Ba5Ti4CrO15 (Cmmm)

The starting structure is that of Ba5Ti4MoO15 (Cmmm), with Mo replaced by Cr.

Method
VASP relaxed the atoms and the lattice in PBE+U, with PBE PAW potentials (O, Ti_pv, Cr_pv, Ba_sv_GW), a 520 eV cutoff, Gaussian smearing of 0.05 eV, U = 3.7 eV on Cr d and 6×4×4 k-points along the computed cell's own vectors. r2SCAN was run once at that geometry, with no U, from the same starting spins. Its potential for Cr has the 3p shell in the core. The spins are collinear and spin–orbit coupling is left out, so no moment has an orbital part. An atom's moment is the part within a sphere round it, so the atoms' moments needn't add up to the cell's. In a test, such moments on V to Ni lay typically 0.2 to 0.4 μB from measured ordered moments.

Computing times, on virtual CPUs of a shared Intel Xeon server
Method | k-points | Work | Runs | Total CPU time
PBE+U (VASP) | 6×4×4 | 1 cell of 25 atoms, relaxed | 3 | 5.4 h
r2SCAN (VASP) | 6×4×4 | 1 cell of 25 atoms, fixed geometry | 1 | 8.7 h
A total includes any relaxation, mostly from another method's geometry, and further runs for band edges, spin states, other properties or references, whose cells and meshes can differ.

A machine-learned potential finds that the relaxed structure, once disturbed, distorts and gains about 8 meV per atom or more. In a metal, r2SCAN tends to overstate moments. The PBE+U formation energy is against the pure elements, each relaxed by the same method but with no U on Cr. It includes the fitted corrections of Wang et al. (2021) that the Materials Project uses: −0.687 eV for each O and −1.999 eV for each Cr. In a test on known compounds, such values lay typically 0.05 eV per atom from measured enthalpies, and over 0.18 in one case of ten. It doesn't show whether the crystal is stable against other compounds.

Structure
The crystal is orthorhombic, Cmmm (No. 65), with a = 5.690 Å, b = 28.445 Å, c = 4.011 Å. These and the sites are of the conventional cell, and the computed one has 25 atoms.

Element | Site | Position | Spin moment in PBE+U (μB) | Spin moment in r2SCAN (μB)
O | 8p | 0.2491, 0.1502, 0 | −0.01 | −0.01
O | 8p | 0.2518, 0.0505, 0 | −0.02 | −0.01
O | 4e | 1/4, 1/4, 0 | −0.02 | −0.01
O | 4j | 0, 0.1999, 1/2 | −0.02 | −0.02
O | 4j | 0, 0.3997, 1/2 | −0.02 | −0.02
O | 2d | 0, 0, 1/2 | −0.19 | −0.16
Ti | 4i | 0, 0.4016, 0 | 0.02 | 0.02
Ti | 4i | 0, 0.1994, 0 | 0.01 | 0.01
Cr | 2a | 0, 0, 0 | 2.58 | 2.27
Ba | 4j | 0, 0.3001, 1/2 | 0.00 | 0.00
Ba | 4j | 0, 0.0997, 1/2 | 0.00 | 0.00
Ba | 2c | 0, 1/2, 1/2 | 0.00 | 0.00

Results
Net spin moment of the 25-atom cell: PBE+U gives 2.20 μB, r2SCAN gives 2.04 μB
Formation energy: PBE+U gives −3.319 eV/atom
Volume: PBE+U gives 12.98 Å³ per atom

In PBE+U the state given has parallel spins, and no gap or one of under 0.1 eV. Its spins started with sizes of 0.6 μB on Ti and 4 μB on Cr. The crystal was relaxed from a start with parallel spins. No other order was tried, so the true one is left open. The relaxation kept the symmetry of the atoms and their starting spins. Any distortions of under 0.02 Å were then averaged out.